Relaxed structures: In4GaSb5

In In4GaSb5, every Ga atom was replaced by B or Au. Each began in the structure of In4GaSb5, and the atoms and the lattice relaxed within its symmetry.

In4GaSb5 (Imm2), relaxed in r2SCAN+SOC:
{"group": "Imm2", "cell": {"a": 4.577, "b": 22.889, "c": 6.468}, "sites": [["Ga", "2a", 0, 0, 0.0025], ["In", "4d", 0, 0.1974, 0.9983], ["In", "4d", 0, 0.4032, 0.0011], ["Sb", "2b", 0, 0.5, 0.2759], ["Sb", "4d", 0, 0.0945, 0.2434], ["Sb", "4d", 0, 0.3001, 0.243]]}

In4GaSb5 (Imm2), relaxed in HSE12s:
{"group": "Imm2", "cell": {"a": 4.569, "b": 22.844, "c": 6.457}, "sites": [["Ga", "2a", 0, 0, 0.0024], ["In", "4d", 0, 0.1976, 0.9984], ["In", "4d", 0, 0.403, 0.001], ["Sb", "2b", 0, 0.5, 0.2747], ["Sb", "4d", 0, 0.0948, 0.2436], ["Sb", "4d", 0, 0.3001, 0.2435]]}

In4GaSb5 (Imm2), relaxed in HSE06:
{"group": "Imm2", "cell": {"a": 4.573, "b": 22.863, "c": 6.463}, "sites": [["Ga", "2a", 0, 0, 0.0024], ["In", "4d", 0, 0.1976, 0.9983], ["In", "4d", 0, 0.4031, 0.001], ["Sb", "2b", 0, 0.5, 0.2749], ["Sb", "4d", 0, 0.0948, 0.2436], ["Sb", "4d", 0, 0.3001, 0.2434]]}

In4BSb5 (Imm2), relaxed in r2SCAN+SOC:
{"group": "Imm2", "cell": {"a": 4.428, "b": 22.315, "c": 6.318}, "sites": [["B", "2a", 0, 0, 0.0185], ["In", "4d", 0, 0.1918, 0.9929], ["In", "4d", 0, 0.4101, 0.0058], ["Sb", "2b", 0, 0.5, 0.3254], ["Sb", "4d", 0, 0.0836, 0.2295], ["Sb", "4d", 0, 0.3, 0.2248]]}

In4BSb5 (Imm2), relaxed in HSE12s:
{"group": "Imm2", "cell": {"a": 4.41, "b": 22.242, "c": 6.307}, "sites": [["B", "2a", 0, 0, 0.0191], ["In", "4d", 0, 0.1919, 0.993], ["In", "4d", 0, 0.4099, 0.0054], ["Sb", "2b", 0, 0.5, 0.3249], ["Sb", "4d", 0, 0.0835, 0.2292], ["Sb", "4d", 0, 0.3001, 0.2254]]}

In4BSb5 (Imm2), relaxed in HSE06:
{"group": "Imm2", "cell": {"a": 4.412, "b": 22.262, "c": 6.312}, "sites": [["B", "2a", 0, 0, 0.9811], ["In", "4d", 0, 0.1918, 0.0071], ["In", "4d", 0, 0.41, 0.9944], ["Sb", "2b", 0, 0.5, 0.6747], ["Sb", "4d", 0, 0.0834, 0.7707], ["Sb", "4d", 0, 0.3001, 0.7748]]}

In4AuSb5 (Imm2), relaxed in PBEsol:
{"group": "Imm2", "cell": {"a": 4.586, "b": 22.874, "c": 6.361}, "sites": [["Au", "2a", 0, 0, 0.9864], ["In", "4d", 0, 0.1974, 0.0052], ["In", "4d", 0, 0.4036, 0.9995], ["Sb", "2b", 0, 0.5, 0.2805], ["Sb", "4d", 0, 0.0927, 0.2398], ["Sb", "4d", 0, 0.3009, 0.247]]}

In4AuSb5 (Imm2), relaxed in r2SCAN+SOC:
{"group": "Imm2", "cell": {"a": 4.604, "b": 22.997, "c": 6.398}, "sites": [["Au", "2a", 0, 0, 0.9874], ["In", "4d", 0, 0.1973, 0.0046], ["In", "4d", 0, 0.4037, 0.9999], ["Sb", "2b", 0, 0.5, 0.2811], ["Sb", "4d", 0, 0.093, 0.2399], ["Sb", "4d", 0, 0.3008, 0.2464]]}

In4AuSb5 (Imm2), relaxed in HSE12s:
{"group": "Imm2", "cell": {"a": 4.632, "b": 23.258, "c": 6.268}, "sites": [["Au", "2a", 0, 0, 0.9966], ["In", "4d", 0, 0.199, 0.0021], ["In", "4d", 0, 0.4044, 0], ["Sb", "2b", 0, 0.5, 0.2854], ["Sb", "4d", 0, 0.0955, 0.2373], ["Sb", "4d", 0, 0.3015, 0.2446]]}

In4AuSb5 (Imm2), relaxed in HSE06:
{"group": "Imm2", "cell": {"a": 4.638, "b": 23.312, "c": 6.258}, "sites": [["Au", "2a", 0, 0, 0.9973], ["In", "4d", 0, 0.1991, 0.002], ["In", "4d", 0, 0.4045, 0.0002], ["Sb", "2b", 0, 0.5, 0.2865], ["Sb", "4d", 0, 0.0955, 0.2366], ["Sb", "4d", 0, 0.3015, 0.2443]]}

In4AuSb5 (Imm2), held on the lattice of In4GaSb5, relaxed in r2SCAN:
{"group": "Imm2", "cell": {"a": 4.585, "b": 22.892, "c": 6.459}, "sites": [["Au", "2a", 0, 0, 0.9858], ["In", "4d", 0, 0.1971, 0.0047], ["In", "4d", 0, 0.4033, 0.9998], ["Sb", "2b", 0, 0.5, 0.278], ["Sb", "4d", 0, 0.0927, 0.2414], ["Sb", "4d", 0, 0.3006, 0.2473]]}

In4AuSb5 (Imm2), held on the lattice of In4GaSb5, relaxed in PBEsol:
{"group": "Imm2", "cell": {"a": 4.565, "b": 22.765, "c": 6.419}, "sites": [["Au", "2a", 0, 0, 0.9851], ["In", "4d", 0, 0.197, 0.0057], ["In", "4d", 0, 0.4034, 0.9994], ["Sb", "2b", 0, 0.5, 0.2787], ["Sb", "4d", 0, 0.0923, 0.2405], ["Sb", "4d", 0, 0.3007, 0.2474]]}

In4AuSb5 (Imm2), held on the lattice of In4GaSb5, relaxed in r2SCAN+SOC:
{"group": "Imm2", "cell": {"a": 4.584, "b": 22.889, "c": 6.461}, "sites": [["Au", "2a", 0, 0, 0.9858], ["In", "4d", 0, 0.197, 0.0051], ["In", "4d", 0, 0.4034, 0.9998], ["Sb", "2b", 0, 0.5, 0.2788], ["Sb", "4d", 0, 0.0925, 0.2407], ["Sb", "4d", 0, 0.3006, 0.2471]]}

In4AuSb5 (Imm2), held on the lattice of In4GaSb5, relaxed in HSE12s:
{"group": "Imm2", "cell": {"a": 4.575, "b": 22.845, "c": 6.448}, "sites": [["Au", "2a", 0, 0, 0.9874], ["In", "4d", 0, 0.1973, 0.0038], ["In", "4d", 0, 0.4032, 0.9996], ["Sb", "2b", 0, 0.5, 0.2771], ["Sb", "4d", 0, 0.0934, 0.2418], ["Sb", "4d", 0, 0.3005, 0.2475]]}

In4AuSb5 (Imm2), held on the lattice of In4GaSb5, relaxed in HSE06:
{"group": "Imm2", "cell": {"a": 4.579, "b": 22.864, "c": 6.454}, "sites": [["Au", "2a", 0, 0, 0.0136], ["In", "4d", 0, 0.1972, 0.996], ["In", "4d", 0, 0.4032, 0.0004], ["Sb", "2b", 0, 0.5, 0.7224], ["Sb", "4d", 0, 0.093, 0.7581], ["Sb", "4d", 0, 0.3005, 0.7525]]}
